LaAgPb2 (P4/nmm)

LaAgPb2 was built from LaAgSb2 (P4/nmm) by replacing Sb by Pb.

We optimised the atoms and lattice with plane-wave PBEsol in VASP, keeping the symmetry. For comparison we relaxed it with the machine-learned potential PET-OMAD-S.

Computing times, on virtual CPUs of a shared Intel Xeon server
Method | k-points | One run
PBEsol (VASP) | 9×9×4 | 3.1 min on 2 CPUs
r2SCAN (VASP) | 9×9×4 | 4.6 min on 2 CPUs
PET-OMAD-S | n/a | under 1 s on 1 CPU
One run is the wall time to compute the 8-atom cell from scratch, at fixed geometry with those k-points, plus any analysis of its bands, orbitals and charges, which differs between methods.

The thermal expansion is from quasi-harmonic theory to first order, for the perfect crystal. Against 85 measured crystals, PBEsol's mean coefficient was typically 8% off in insulators and 12% in metals, mostly too low, and one time in ten a quarter off or more. The phonons were computed in supercells, with k-meshes of their own and a smearing of 0.3 eV. The learned potential's expansion is only a rough guide: typically 10% off PBEsol's, and at times a third or more. A metal's electrons add a small part, which the learned potential leaves out. The heat capacity is that of harmonic phonons and any free electrons at the static lattice, with the work of expansion. Against 97 measured crystals, PBEsol's heat capacity was typically 1.5% off, and one time in ten 5% or more.

{"space_group": "P4/nmm (No. 129, origin choice 1)", "abc_angstrom": [4.674, 4.674, 9.769], "angles": [90, 90, 90], "sites": [["Ag", "2a", 0, 0, 0], ["Pb", "2c", 0.5, 0, 0.1891], ["Pb", "2b", 0, 0, 0.5], ["La", "2c", 0, 0.5, 0.2329]]}

At 0 K, PBEsol finds no imaginary vibration at the zone centre.

Property | Method and value
Formation energy (eV/atom) | PBEsol gives −0.392, PET-OMAD-S gives −0.382
Volume per atom (Å³) | PBEsol gives 26.67, PET-OMAD-S gives 26.72
Mean linear thermal expansion coefficient at 300 K (10⁻⁶/K) | PBEsol gives 19.1, PET-OMAD-S gives 21.4
Heat capacity at constant pressure at 300 K (J/(K·mol of atoms)) | PBEsol gives 25.9, PET-OMAD-S gives 25.7

It has no band gap in PBEsol, and the states at the Fermi level are mainly Pb p and La d. Local-orbital optB88-vdW in the program CP2K disagrees on the volume per atom, giving 29.02 Å³.